Relaxed structures from a DFT study of Mn on Hf's site in HfO2 (Pca21)

They can include metastable forms and reference structures, such as a clean host or a free molecule. Learned potentials proposed many of the starting structures, and made any amorphous part.

A periodic cell (Hf31MnO64, charge +3), relaxed in r2SCAN:
96
Lattice="10.4923 0 0 5.2462 -10.0601 0 5.2462 0 -10.1175" pbc="T T T"
Hf 15.919 -8.858 -10.067
Hf 13.32 -6.17 -10.076
Hf 10.676 -3.916 -10.112
Hf 15.899 -3.848 -10.115
Mn 10.878 -8.807 -9.966
Hf 18.426 -6.19 -10.029
Hf 8.121 -1.276 -10.017
O 20.128 -9.827 -9.168
O 6.798 -0.134 -8.856
O 14.665 -9.92 -8.832
O 11.916 -5.225 -8.812
O 17.151 -5.19 -8.824
O 9.286 -4.844 -8.838
O 14.531 -4.827 -8.84
O 12.065 -0.088 -8.803
O 11.228 -7.899 -8.456
O 11.27 -2.805 -8.399
O 16.476 -7.792 -8.323
O 8.641 -7.219 -8.322
O 13.85 -7.213 -8.314
O 6.016 -2.819 -8.342
O 8.655 -2.188 -8.262
O 13.882 -2.107 -8.315
Hf 13.055 -8.905 -7.559
Hf 12.962 -3.8 -7.567
Hf 5.144 -1.159 -7.631
Hf 18.148 -8.773 -7.481
Hf 15.553 -6.161 -7.528
Hf 10.323 -6.132 -7.531
Hf 7.707 -3.837 -7.545
Hf 10.414 -1.187 -7.526
O 9.112 -9.843 -6.46
O 14.357 -9.865 -6.317
O 6.455 -5.189 -6.307
O 11.695 -5.164 -6.295
O 9.091 -4.842 -6.321
O 14.308 -4.822 -6.308
O 6.488 -0.171 -6.346
O 11.71 -0.138 -6.245
O 12.368 -7.839 -5.868
O 9.753 -7.214 -5.814
O 15.012 -7.197 -5.759
O 7.156 -2.845 -5.783
O 12.384 -2.79 -5.819
O 9.791 -2.167 -5.783
O 4.542 -2.127 -5.813
O 7.126 -7.846 -5.73
Hf 10.663 -8.889 -5.081
Hf 5.398 -3.797 -5.057
Hf 8.036 -1.165 -5.062
Hf 13.293 -1.143 -5.057
Hf 15.878 -8.873 -4.99
Hf 8.047 -6.176 -5.035
Hf 13.259 -6.19 -5.044
Hf 10.67 -3.815 -5.002
O 14.501 -9.873 -3.819
O 9.254 -9.846 -3.832
O 6.633 -5.22 -3.791
O 11.918 -5.206 -3.764
O 9.28 -4.868 -3.795
O 14.519 -4.814 -3.799
O 6.626 -0.204 -3.801
O 11.89 -0.202 -3.668
O 11.179 -7.861 -3.309
O 13.849 -7.219 -3.252
O 3.326 -2.203 -3.317
O 8.6 -2.236 -3.318
O 5.947 -7.877 -3.183
O 8.546 -7.201 -3.23
O 5.953 -2.861 -3.247
O 11.201 -2.868 -3.211
Hf 12.892 -8.892 -2.553
Hf 5.084 -6.145 -2.639
Hf 7.69 -8.861 -2.502
Hf 10.325 -6.199 -2.525
Hf 7.702 -3.867 -2.548
Hf 12.939 -3.847 -2.508
Hf 5.024 -1.188 -2.537
Hf 10.217 -1.174 -2.507
O 8.749 -0.089 -1.447
O 8.895 -9.992 -1.264
O 9.073 -4.839 -1.257
O 6.438 -5.349 -1.235
O 11.677 -5.213 -1.229
O 3.836 -5.083 -1.241
O 6.261 -0.17 -1.219
O 6.09 -9.98 -1.097
O 9.749 -7.246 -0.759
O 7.153 -2.914 -0.764
O 4.508 -2.308 -0.779
O 12.451 -7.867 -0.742
O 1.898 -2.823 -0.743
O 9.778 -2.183 -0.71
O 7.191 -7.974 -0.553
O 4.636 -7.728 -0.572
Hf 7.957 -1.234 -0.015

A periodic cell (Hf31MnO64, charge +3, atomic moments summing to 2.1 μB), relaxed in r2SCAN:
96
Lattice="10.4923 0 0 5.2462 -10.0601 0 5.2462 0 -10.1175" pbc="T T T"
Hf 15.899 -8.87 -10.082
Hf 13.294 -6.186 -10.064
Hf 10.676 -3.854 -10.085
Hf 15.896 -3.832 -10.1
Hf 8.038 -1.225 -10.091
Hf 13.278 -1.19 -10.114
Hf 18.475 -6.215 -10
Mn 10.924 -8.898 -9.868
O 19.922 -9.826 -8.979
O 14.574 -9.872 -8.855
O 6.708 -0.085 -8.875
O 11.962 -0.149 -8.854
O 11.922 -5.21 -8.819
O 17.157 -5.189 -8.822
O 9.298 -4.831 -8.839
O 14.542 -4.825 -8.832
O 11.209 -7.879 -8.297
O 16.488 -7.833 -8.343
O 8.595 -7.17 -8.261
O 13.855 -7.194 -8.293
O 5.999 -2.797 -8.344
O 11.233 -2.832 -8.34
O 8.595 -2.15 -8.31
O 13.85 -2.135 -8.299
Hf 18.23 -8.862 -7.599
Hf 10.328 -6.173 -7.559
Hf 15.584 -6.178 -7.557
Hf 7.711 -3.826 -7.562
Hf 12.964 -3.828 -7.569
Hf 10.359 -1.165 -7.588
Hf 5.091 -1.143 -7.614
Hf 13.009 -8.861 -7.544
O 9.101 -9.854 -6.367
O 6.487 -0.181 -6.351
O 14.364 -9.865 -6.333
O 6.464 -5.199 -6.304
O 11.712 -5.207 -6.301
O 9.092 -4.833 -6.314
O 14.329 -4.828 -6.304
O 11.732 -0.18 -6.322
O 7.154 -7.873 -5.806
O 12.404 -7.874 -5.774
O 9.782 -7.201 -5.765
O 15.022 -7.205 -5.778
O 7.15 -2.842 -5.786
O 12.383 -2.835 -5.789
O 4.526 -2.157 -5.797
O 9.781 -2.185 -5.819
Hf 10.653 -8.904 -5.083
Hf 15.918 -8.893 -5.084
Hf 8.041 -6.206 -5.071
Hf 13.288 -6.189 -5.063
Hf 10.653 -3.856 -5.073
Hf 5.414 -3.821 -5.062
Hf 8.054 -1.167 -5.084
Hf 13.279 -1.154 -5.082
O 9.269 -9.887 -3.804
O 14.519 -9.846 -3.827
O 6.668 -5.222 -3.772
O 11.926 -5.215 -3.765
O 9.3 -4.855 -3.782
O 14.548 -4.849 -3.775
O 6.643 -0.214 -3.811
O 11.892 -0.201 -3.755
O 5.961 -7.851 -3.285
O 11.167 -7.863 -3.274
O 5.931 -2.843 -3.25
O 11.214 -2.812 -3.251
O 3.258 -2.243 -3.294
O 8.619 -2.233 -3.315
O 8.537 -7.247 -3.238
O 13.854 -7.237 -3.229
Hf 5.115 -6.167 -2.565
Hf 7.634 -8.933 -2.462
Hf 12.904 -8.939 -2.543
Hf 10.305 -6.179 -2.503
Hf 7.695 -3.862 -2.513
Hf 12.966 -3.942 -2.468
Hf 5.038 -1.158 -2.518
Hf 10.261 -1.082 -2.473
O 14.101 -10.054 -1.396
O 8.971 -9.946 -1.267
O 9.039 -4.864 -1.255
O 6.321 -0.14 -1.272
O 6.418 -5.257 -1.232
O 11.659 -5.215 -1.236
O 3.811 -5.036 -1.24
O 1.037 -0.062 -1.189
O 7.14 -2.852 -0.754
O 4.492 -2.247 -0.762
O 12.483 -7.869 -0.738
O 9.759 -7.234 -0.74
O 1.911 -2.862 -0.741
O 9.768 -2.215 -0.747
O 7.136 -7.902 -0.616
O 4.665 -7.522 -0.632

A periodic cell (Hf31MnO64, charge +1, atomic moments summing to 2.1 μB), relaxed in r2SCAN:
96
Lattice="10.4923 0 0 5.2462 -10.0601 0 5.2462 0 -10.1175" pbc="T T T"
Hf 15.913 -8.877 -10.091
Hf 13.299 -6.181 -10.075
Hf 10.677 -3.874 -10.105
Hf 15.896 -3.845 -10.115
Hf 8.056 -1.218 -10.096
Hf 18.468 -6.199 -10.037
Mn 10.934 -8.884 -9.898
O 19.943 -9.839 -9.001
O 14.59 -9.883 -8.859
O 6.723 -0.092 -8.875
O 11.924 -5.205 -8.821
O 17.162 -5.188 -8.827
O 9.298 -4.829 -8.84
O 14.541 -4.83 -8.838
O 11.982 -0.14 -8.845
O 11.204 -7.879 -8.295
O 16.48 -7.835 -8.333
O 8.593 -7.169 -8.284
O 13.848 -7.189 -8.289
O 5.992 -2.8 -8.347
O 11.227 -2.826 -8.35
O 8.592 -2.153 -8.305
O 13.846 -2.137 -8.303
Hf 18.218 -8.844 -7.583
Hf 7.705 -3.829 -7.555
Hf 12.951 -3.82 -7.559
Hf 10.361 -1.167 -7.575
Hf 5.088 -1.141 -7.621
Hf 13.003 -8.854 -7.545
Hf 10.32 -6.17 -7.542
Hf 15.574 -6.186 -7.55
O 9.095 -9.857 -6.376
O 6.478 -0.177 -6.353
O 14.353 -9.861 -6.337
O 6.444 -5.19 -6.306
O 11.692 -5.191 -6.294
O 9.066 -4.844 -6.31
O 14.311 -4.834 -6.308
O 11.719 -0.175 -6.31
O 7.162 -7.872 -5.799
O 12.409 -7.87 -5.784
O 9.781 -7.204 -5.767
O 15.031 -7.201 -5.769
O 7.153 -2.842 -5.785
O 12.397 -2.83 -5.786
O 4.535 -2.153 -5.803
O 9.788 -2.177 -5.811
Hf 10.659 -8.895 -5.064
Hf 5.406 -3.816 -5.051
Hf 8.052 -1.167 -5.07
Hf 13.291 -1.157 -5.059
Hf 15.918 -8.885 -5.05
Hf 8.04 -6.21 -5.034
Hf 13.281 -6.192 -5.035
Hf 10.66 -3.829 -5.013
O 9.269 -9.868 -3.812
O 14.529 -9.873 -3.838
O 6.649 -5.22 -3.778
O 11.919 -5.218 -3.769
O 9.286 -4.868 -3.787
O 14.537 -4.839 -3.787
O 6.647 -0.207 -3.814
O 11.905 -0.203 -3.748
O 5.96 -7.874 -3.27
O 11.178 -7.88 -3.274
O 3.325 -2.204 -3.287
O 8.59 -2.221 -3.32
O 8.54 -7.213 -3.212
O 13.846 -7.217 -3.23
O 5.948 -2.859 -3.247
O 11.199 -2.865 -3.226
Hf 12.914 -8.903 -2.556
Hf 5.097 -6.191 -2.589
Hf 7.641 -8.894 -2.484
Hf 10.303 -6.217 -2.52
Hf 12.935 -3.864 -2.51
Hf 7.702 -3.845 -2.532
Hf 5.039 -1.18 -2.535
Hf 10.274 -1.148 -2.497
O 8.854 -0.002 -1.418
O 8.973 -9.943 -1.274
O 9.05 -4.856 -1.254
O 6.326 -0.158 -1.257
O 6.424 -5.293 -1.228
O 11.665 -5.222 -1.235
O 3.821 -5.023 -1.245
O 1.029 -0.06 -1.194
O 4.502 -2.249 -0.755
O 12.467 -7.872 -0.735
O 9.76 -7.236 -0.729
O 7.148 -2.869 -0.75
O 1.909 -2.849 -0.743
O 9.765 -2.214 -0.737
O 7.15 -7.931 -0.577
O 4.648 -7.547 -0.64
Hf 8.032 -1.183 -0.014

A periodic cell (Hf31MnO64, charge -1, atomic moments summing to 3.9 μB), relaxed in r2SCAN:
96
Lattice="10.4923 0 0 5.2462 -10.0601 0 5.2462 0 -10.1175" pbc="T T T"
Hf 13.272 -6.211 -10.097
Hf 18.55 -6.246 -10.085
Hf 10.661 -3.856 -10.112
Hf 15.918 -3.867 -10.114
Mn 10.756 -8.742 -9.95
O 14.526 -9.871 -8.87
O 19.809 -9.789 -8.949
O 11.913 -0.18 -8.876
O 6.638 -0.097 -8.899
O 11.915 -5.201 -8.834
O 17.158 -5.22 -8.838
O 9.283 -4.811 -8.838
O 14.531 -4.83 -8.84
O 16.446 -7.877 -8.316
O 8.566 -7.162 -8.257
O 13.834 -7.192 -8.301
O 5.958 -2.827 -8.324
O 11.204 -2.843 -8.322
O 8.553 -2.147 -8.297
O 13.825 -2.129 -8.303
O 11.229 -7.835 -8.072
Hf 5.082 -1.112 -7.653
Hf 12.945 -8.863 -7.572
Hf 18.202 -8.878 -7.62
Hf 15.572 -6.196 -7.574
Hf 7.692 -3.842 -7.579
Hf 12.951 -3.83 -7.574
Hf 10.316 -1.164 -7.606
Hf 10.31 -6.166 -7.534
O 9.097 -9.853 -6.367
O 11.718 -0.189 -6.358
O 14.346 -9.868 -6.342
O 6.442 -5.206 -6.309
O 11.705 -5.198 -6.295
O 9.058 -4.829 -6.293
O 14.317 -4.833 -6.309
O 6.472 -0.197 -6.345
O 7.178 -7.886 -5.796
O 15.047 -7.196 -5.776
O 7.164 -2.857 -5.774
O 12.41 -2.846 -5.779
O 4.552 -2.161 -5.807
O 9.801 -2.176 -5.806
O 12.462 -7.919 -5.686
O 9.799 -7.175 -5.71
Hf 10.68 -8.883 -5.064
Hf 15.924 -8.898 -5.082
Hf 8.061 -1.176 -5.068
Hf 13.309 -1.166 -5.084
Hf 8.033 -6.217 -5.026
Hf 13.306 -6.202 -5.023
Hf 5.413 -3.839 -5.047
Hf 10.665 -3.84 -5.021
O 9.282 -9.881 -3.816
O 14.543 -9.874 -3.836
O 6.669 -5.22 -3.773
O 11.923 -5.222 -3.776
O 9.298 -4.865 -3.776
O 14.555 -4.862 -3.77
O 6.664 -0.208 -3.808
O 11.911 -0.182 -3.842
O 5.946 -7.898 -3.266
O 3.326 -2.194 -3.278
O 8.589 -2.218 -3.307
O 11.17 -7.905 -3.237
O 8.539 -7.215 -3.205
O 13.822 -7.207 -3.214
O 5.949 -2.859 -3.246
O 11.203 -2.868 -3.228
Hf 7.646 -8.927 -2.502
Hf 12.94 -8.907 -2.536
Hf 5.082 -6.25 -2.485
Hf 10.306 -6.228 -2.514
Hf 7.703 -3.855 -2.523
Hf 12.946 -3.866 -2.504
Hf 5.063 -1.177 -2.541
Hf 10.318 -1.151 -2.502
O 14.197 -10.022 -1.39
O 9.08 -9.865 -1.274
O 11.685 -5.244 -1.254
O 9.058 -4.857 -1.252
O 1.289 -0.307 -1.331
O 6.4 -0.189 -1.273
O 6.446 -5.231 -1.242
O 3.829 -4.907 -1.245
O 7.102 -7.925 -0.654
O 12.405 -7.9 -0.718
O 9.753 -7.215 -0.709
O 1.944 -2.906 -0.693
O 7.153 -2.852 -0.737
O 4.515 -2.194 -0.745
O 9.787 -2.211 -0.725
O 4.564 -7.285 -0.646
Hf 10.654 -8.892 -0.008
Hf 2.765 -1.154 -0.024
Hf 8.045 -1.164 -0.025

A periodic cell (Hf31MnO64, charge -3, atomic moments summing to 4 μB), relaxed in r2SCAN:
96
Lattice="10.4923 0 0 5.2462 -10.0601 0 5.2462 0 -10.1175" pbc="T T T"
Hf 13.274 -6.224 -10.103
Hf 18.573 -6.236 -10.109
Hf 15.919 -3.862 -10.092
Hf 10.63 -3.819 -10.108
Hf 13.305 -1.145 -10.104
Mn 10.932 -8.752 -9.945
O 14.531 -9.912 -8.881
O 11.866 -0.212 -8.877
O 19.7 -9.901 -8.847
O 11.89 -5.241 -8.846
O 17.145 -5.243 -8.844
O 9.271 -4.834 -8.847
O 14.522 -4.834 -8.843
O 6.624 -0.394 -8.743
O 16.44 -7.914 -8.297
O 8.552 -7.176 -8.269
O 13.84 -7.177 -8.301
O 5.923 -2.92 -8.267
O 11.205 -2.878 -8.292
O 8.594 -2.213 -8.308
O 13.82 -2.21 -8.292
O 11.156 -7.896 -8.037
Hf 12.892 -8.907 -7.662
Hf 18.224 -8.921 -7.637
Hf 15.569 -6.213 -7.592
Hf 7.684 -3.859 -7.585
Hf 12.946 -3.881 -7.576
Hf 5.063 -1.151 -7.611
Hf 10.305 -1.187 -7.606
Hf 10.307 -6.193 -7.548
O 14.345 -9.894 -6.367
O 11.737 -0.219 -6.367
O 9.097 -9.862 -6.322
O 6.446 -5.228 -6.304
O 11.7 -5.214 -6.298
O 9.064 -4.834 -6.304
O 14.328 -4.844 -6.307
O 6.456 -0.197 -6.282
O 7.191 -7.904 -5.806
O 15.045 -7.208 -5.798
O 7.172 -2.86 -5.768
O 12.421 -2.867 -5.761
O 4.545 -2.183 -5.756
O 9.8 -2.178 -5.783
O 12.453 -7.903 -5.682
O 9.799 -7.167 -5.721
Hf 10.692 -8.865 -5.064
Hf 15.92 -8.911 -5.126
Hf 8.05 -1.158 -5.067
Hf 13.307 -1.175 -5.067
Hf 8.037 -6.218 -5.045
Hf 13.32 -6.218 -5.02
Hf 5.423 -3.867 -5.03
Hf 10.671 -3.844 -5.027
O 9.298 -9.886 -3.817
O 14.547 -9.864 -3.841
O 6.72 -5.186 -3.776
O 11.934 -5.211 -3.777
O 14.579 -4.871 -3.762
O 9.315 -4.843 -3.779
O 6.676 -0.19 -3.778
O 11.897 -0.193 -3.844
O 5.944 -7.876 -3.381
O 8.607 -7.217 -3.292
O 8.589 -2.187 -3.287
O 11.187 -7.891 -3.221
O 13.826 -7.201 -3.213
O 11.195 -2.853 -3.228
O 5.952 -2.832 -3.247
O 3.322 -2.174 -3.246
Hf 7.654 -8.878 -2.558
Hf 12.951 -8.897 -2.519
Hf 10.315 -6.208 -2.521
Hf 7.701 -3.828 -2.506
Hf 12.947 -3.85 -2.497
Hf 5.067 -1.152 -2.526
Hf 10.328 -1.128 -2.488
Hf 5.119 -6.289 -2.424
O 14.195 -10.025 -1.385
O 9.072 -9.809 -1.286
O 11.693 -5.222 -1.261
O 6.416 -5.111 -1.254
O 9.054 -4.853 -1.258
O 1.283 -0.219 -1.308
O 6.395 -0.166 -1.264
O 3.814 -4.809 -1.244
O 7.122 -7.649 -1.028
O 12.403 -7.907 -0.699
O 4.511 -7.161 -0.709
O 9.798 -7.182 -0.7
O 1.916 -2.865 -0.691
O 7.146 -2.818 -0.715
O 9.792 -2.204 -0.712
O 4.514 -2.142 -0.729
Hf 10.637 -8.889 -0.001
Hf 2.739 -1.094 -0.009

A periodic cell (Hf31MnO64, charge -2, atomic moments summing to 4.8 μB), relaxed in r2SCAN:
96
Lattice="10.4923 0 0 5.2462 -10.0601 0 5.2462 0 -10.1175" pbc="T T T"
Hf 15.916 -3.868 -10.102
Hf 10.651 -3.844 -10.116
Hf 13.297 -1.159 -10.11
Mn 10.657 -8.801 -10.04
O 14.515 -9.874 -8.865
O 11.905 -5.219 -8.853
O 9.282 -4.837 -8.853
O 11.873 -0.205 -8.868
O 19.713 -9.896 -8.842
O 17.15 -5.229 -8.845
O 14.533 -4.845 -8.844
O 6.681 -0.246 -8.792
O 16.447 -7.902 -8.3
O 8.572 -7.191 -8.289
O 13.832 -7.213 -8.315
O 5.945 -2.87 -8.292
O 11.202 -2.863 -8.299
O 8.584 -2.189 -8.299
O 13.827 -2.196 -8.298
O 11.222 -7.871 -8.126
Hf 12.913 -8.892 -7.589
Hf 18.211 -8.91 -7.621
Hf 10.319 -6.207 -7.566
Hf 15.571 -6.211 -7.592
Hf 7.694 -3.859 -7.587
Hf 12.947 -3.864 -7.582
Hf 10.307 -1.175 -7.603
Hf 5.079 -1.137 -7.62
O 11.717 -0.199 -6.352
O 9.091 -9.86 -6.318
O 14.333 -9.881 -6.337
O 6.445 -5.219 -6.318
O 11.702 -5.216 -6.31
O 9.067 -4.839 -6.31
O 14.325 -4.844 -6.321
O 6.452 -0.196 -6.295
O 7.179 -7.891 -5.793
O 15.041 -7.202 -5.787
O 7.169 -2.858 -5.773
O 12.418 -2.861 -5.764
O 4.545 -2.17 -5.775
O 9.798 -2.174 -5.783
O 12.445 -7.915 -5.704
O 9.8 -7.183 -5.735
Hf 15.926 -8.895 -5.081
Hf 8.052 -1.172 -5.051
Hf 13.3 -1.167 -5.057
Hf 10.672 -8.881 -5.045
Hf 8.04 -6.214 -5.04
Hf 13.298 -6.209 -5.043
Hf 5.421 -3.851 -5.049
Hf 10.666 -3.849 -5.038
O 9.295 -9.885 -3.797
O 14.547 -9.865 -3.818
O 6.687 -5.194 -3.794
O 11.918 -5.214 -3.788
O 9.301 -4.847 -3.787
O 14.543 -4.85 -3.791
O 6.674 -0.191 -3.78
O 11.904 -0.173 -3.831
O 5.953 -7.869 -3.294
O 8.583 -2.191 -3.276
O 11.188 -7.895 -3.226
O 8.58 -7.208 -3.246
O 13.813 -7.2 -3.247
O 11.194 -2.854 -3.235
O 5.946 -2.845 -3.245
O 3.324 -2.172 -3.247
Hf 7.658 -8.888 -2.493
Hf 12.957 -8.896 -2.515
Hf 5.068 -6.23 -2.486
Hf 10.318 -6.211 -2.52
Hf 7.702 -3.847 -2.521
Hf 12.938 -3.847 -2.513
Hf 5.071 -1.162 -2.515
Hf 10.332 -1.139 -2.489
O 14.234 -9.987 -1.344
O 9.092 -9.843 -1.265
O 6.443 -5.186 -1.266
O 11.705 -5.227 -1.266
O 3.83 -4.793 -1.264
O 9.069 -4.848 -1.264
O 1.294 -0.28 -1.314
O 6.42 -0.178 -1.263
O 7.196 -7.835 -0.783
O 4.5 -7.143 -0.756
O 12.41 -7.904 -0.703
O 9.812 -7.18 -0.703
O 1.925 -2.887 -0.686
O 7.153 -2.845 -0.723
O 4.532 -2.155 -0.712
O 9.789 -2.202 -0.711
Hf 10.65 -8.888 -0.003
Hf 8.025 -6.218 -0.001
Hf 13.322 -6.22 -0.004
Hf 2.752 -1.139 -0.01

A periodic cell (Hf31MnO64, atomic moments summing to 2.9 μB), relaxed in r2SCAN:
96
Lattice="10.4923 0 0 5.2462 -10.0601 0 5.2462 0 -10.1175" pbc="T T T"
Hf 15.897 -8.877 -10.106
Hf 18.558 -6.268 -10.072
Hf 13.295 -6.173 -10.083
Hf 10.673 -3.861 -10.111
Hf 8.021 -1.184 -10.102
Mn 10.895 -8.769 -9.923
O 19.89 -9.805 -8.98
O 14.555 -9.873 -8.855
O 11.944 -0.163 -8.852
O 6.685 -0.089 -8.877
O 11.926 -5.196 -8.823
O 17.182 -5.215 -8.845
O 9.305 -4.821 -8.827
O 14.547 -4.829 -8.839
O 11.203 -7.856 -8.314
O 16.46 -7.866 -8.317
O 8.583 -7.171 -8.259
O 13.835 -7.187 -8.292
O 5.982 -2.814 -8.343
O 11.219 -2.831 -8.335
O 8.572 -2.152 -8.311
O 13.836 -2.131 -8.29
Hf 12.989 -8.866 -7.562
Hf 18.216 -8.869 -7.602
Hf 15.582 -6.196 -7.565
Hf 7.698 -3.845 -7.572
Hf 12.953 -3.823 -7.558
Hf 10.342 -1.166 -7.589
Hf 5.085 -1.128 -7.64
Hf 10.319 -6.16 -7.547
O 9.094 -9.862 -6.368
O 6.471 -0.18 -6.35
O 14.342 -9.868 -6.338
O 6.445 -5.205 -6.309
O 11.695 -5.191 -6.299
O 9.064 -4.844 -6.304
O 14.317 -4.839 -6.304
O 11.718 -0.187 -6.322
O 7.174 -7.889 -5.794
O 12.409 -7.871 -5.791
O 9.792 -7.202 -5.762
O 15.036 -7.213 -5.78
O 7.158 -2.855 -5.782
O 12.405 -2.841 -5.777
O 4.547 -2.161 -5.802
O 9.793 -2.18 -5.816
Hf 10.667 -8.893 -5.06
Hf 15.923 -8.894 -5.058
Hf 8.055 -1.179 -5.065
Hf 13.304 -1.167 -5.065
Hf 8.036 -6.219 -5.033
Hf 13.3 -6.202 -5.03
Hf 5.409 -3.838 -5.04
Hf 10.661 -3.833 -5.015
O 9.274 -9.872 -3.806
O 14.539 -9.879 -3.835
O 6.661 -5.226 -3.775
O 11.921 -5.223 -3.781
O 9.293 -4.875 -3.784
O 14.55 -4.864 -3.766
O 6.657 -0.206 -3.807
O 11.914 -0.209 -3.767
O 5.955 -7.886 -3.272
O 11.173 -7.889 -3.269
O 3.327 -2.204 -3.283
O 8.591 -2.227 -3.32
O 8.541 -7.215 -3.213
O 13.827 -7.221 -3.231
O 5.95 -2.86 -3.243
O 11.197 -2.869 -3.227
Hf 7.643 -8.901 -2.492
Hf 12.92 -8.907 -2.533
Hf 5.086 -6.249 -2.494
Hf 10.315 -6.22 -2.517
Hf 7.701 -3.859 -2.53
Hf 12.942 -3.874 -2.515
Hf 5.045 -1.185 -2.531
Hf 10.284 -1.151 -2.486
O 8.858 -0.021 -1.418
O 8.993 -9.918 -1.267
O 11.691 -5.23 -1.255
O 9.07 -4.848 -1.254
O 6.333 -0.171 -1.256
O 6.457 -5.248 -1.238
O 3.83 -4.945 -1.233
O 1.057 -0.062 -1.215
O 1.911 -2.838 -0.75
O 12.405 -7.891 -0.726
O 9.749 -7.223 -0.726
O 7.151 -2.858 -0.745
O 4.507 -2.218 -0.738
O 9.776 -2.218 -0.719
O 7.156 -7.916 -0.603
O 4.621 -7.377 -0.635
Hf 10.676 -3.863 -0.003
Hf 8.033 -1.179 -0.009

A periodic cell (Hf31MnO64, charge +2, atomic moments summing to 1.2 μB), relaxed in r2SCAN:
96
Lattice="10.4923 0 0 5.2462 -10.0601 0 5.2462 0 -10.1175" pbc="T T T"
Hf 15.914 -8.871 -10.086
Hf 13.3 -6.18 -10.074
Hf 10.676 -3.868 -10.101
Hf 15.895 -3.835 -10.107
Hf 8.052 -1.218 -10.085
Hf 18.47 -6.198 -10.03
Mn 10.918 -8.881 -9.898
O 19.936 -9.827 -9.001
O 14.586 -9.881 -8.857
O 6.708 -0.1 -8.874
O 11.925 -5.211 -8.817
O 17.162 -5.189 -8.824
O 9.297 -4.828 -8.837
O 14.54 -4.826 -8.834
O 11.976 -0.142 -8.844
O 11.231 -2.829 -8.35
O 11.207 -7.88 -8.296
O 16.483 -7.833 -8.333
O 8.594 -7.169 -8.279
O 13.851 -7.189 -8.291
O 5.998 -2.801 -8.345
O 8.602 -2.156 -8.307
O 13.851 -2.136 -8.306
Hf 13.001 -8.861 -7.552
Hf 18.222 -8.852 -7.584
Hf 15.579 -6.181 -7.55
Hf 7.707 -3.829 -7.555
Hf 12.956 -3.816 -7.561
Hf 10.367 -1.167 -7.575
Hf 5.091 -1.137 -7.626
Hf 10.328 -6.167 -7.546
O 9.101 -9.856 -6.375
O 6.484 -0.181 -6.352
O 14.357 -9.86 -6.338
O 6.457 -5.196 -6.303
O 11.702 -5.194 -6.291
O 9.079 -4.838 -6.312
O 14.317 -4.833 -6.309
O 11.722 -0.175 -6.306
O 7.153 -7.871 -5.8
O 12.402 -7.868 -5.79
O 9.774 -7.203 -5.77
O 15.022 -7.202 -5.769
O 7.153 -2.843 -5.785
O 12.395 -2.833 -5.787
O 4.536 -2.153 -5.807
O 9.788 -2.175 -5.81
Hf 10.656 -8.902 -5.077
Hf 15.91 -8.89 -5.062
Hf 8.037 -6.203 -5.055
Hf 13.278 -6.188 -5.054
Hf 5.407 -3.812 -5.056
Hf 8.05 -1.168 -5.072
Hf 13.294 -1.164 -5.068
Hf 10.664 -3.827 -5.018
O 9.268 -9.868 -3.81
O 14.528 -9.867 -3.834
O 6.654 -5.228 -3.775
O 11.923 -5.229 -3.762
O 9.285 -4.87 -3.785
O 14.536 -4.84 -3.788
O 6.642 -0.209 -3.813
O 11.901 -0.207 -3.747
O 5.96 -7.858 -3.27
O 11.172 -7.866 -3.275
O 3.321 -2.205 -3.29
O 8.586 -2.218 -3.317
O 8.54 -7.239 -3.227
O 13.854 -7.241 -3.23
O 5.946 -2.863 -3.249
O 11.196 -2.866 -3.227
Hf 5.099 -6.164 -2.579
Hf 7.637 -8.921 -2.471
Hf 12.908 -8.938 -2.544
Hf 10.308 -6.189 -2.502
Hf 12.935 -3.866 -2.507
Hf 7.696 -3.847 -2.526
Hf 5.037 -1.185 -2.537
Hf 10.266 -1.15 -2.496
O 8.853 -0.006 -1.409
O 8.969 -9.951 -1.272
O 9.049 -4.859 -1.254
O 6.322 -0.153 -1.261
O 6.423 -5.283 -1.229
O 11.662 -5.213 -1.23
O 3.816 -5.027 -1.247
O 1.014 -0.043 -1.194
O 4.499 -2.251 -0.758
O 12.476 -7.868 -0.737
O 9.761 -7.237 -0.73
O 7.148 -2.864 -0.748
O 1.907 -2.841 -0.744
O 9.761 -2.217 -0.74
O 7.16 -7.924 -0.59
O 4.679 -7.542 -0.632
Hf 8.031 -1.185 -0.006
